La3Ru4Fe4B6 (Fmm2)

The starting structure is that of La3Ru8B6 (Fmmm), with half of the Ru replaced by Fe in one ordered arrangement.

The geometry is from PBEsol (VASP, 520 eV cutoff) under symmetry constraints. Values from the machine-learned potential PET-OMat-S follow a separate relaxation.

Computing times, on virtual CPUs of a shared server
Method | k-points | One run
PBEsol (VASP) | 6×6×6 | 6.8 min on 16 CPUs
PET-OMat-S | n/a | under 1 s on 1 CPU
One run is the wall time to compute the 17-atom cell from scratch, at fixed geometry with those k-points, plus any analysis of its bands, orbitals and charges, which differs between methods.

The spins were started parallel, and another order may lie lower. The k-mesh alone can make changes of about 3% in the density of states, so its trend here is hardly resolved.

The crystal is orthorhombic (Fmm2). Its primitive cell in fractional coordinates:
a, b, c = 5.297, 5.547, 8.805 Å; α, β, γ = 81.74°, 107.5°, 118.52°
B 0.6729 0.3379 0.0078
B 0.3349 0.6621 0.0078
B 0.1593 0.6712 0.6475
B 0.4881 0.3288 0.6475
B 0.8438 0.3418 0.3458
B 0.502 0.6582 0.3458
Fe 0.7482 0.5 0.4965
Fe 0.2482 0.5 0.4965
Fe 0.5883 0.5 0.1766
Fe 0.0883 0.5 0.1766
Ru 0.4134 0.5 0.8268
Ru 0.412 0 0.824
Ru 0.5895 0 0.179
Ru 0.9134 0.5 0.8268
La 0.9995 0 0.999
La 0.8134 0 0.6268
La 0.1846 0 0.3693

At 0 K, PET-OMat-S finds no imaginary vibration in a supercell of 68 atoms.

Property | PBEsol | PET-OMat-S
Formation energy (eV/atom) | −0.381 | −0.342
Spin moment per atom (μB) | 0.16 | n/a
Volume per atom (Å³) | 12.75 | 13.20
Bulk modulus (GPa) | n/a | 173

It has no band gap in PBEsol, and the states at the Fermi level are mainly Fe d and Ru d.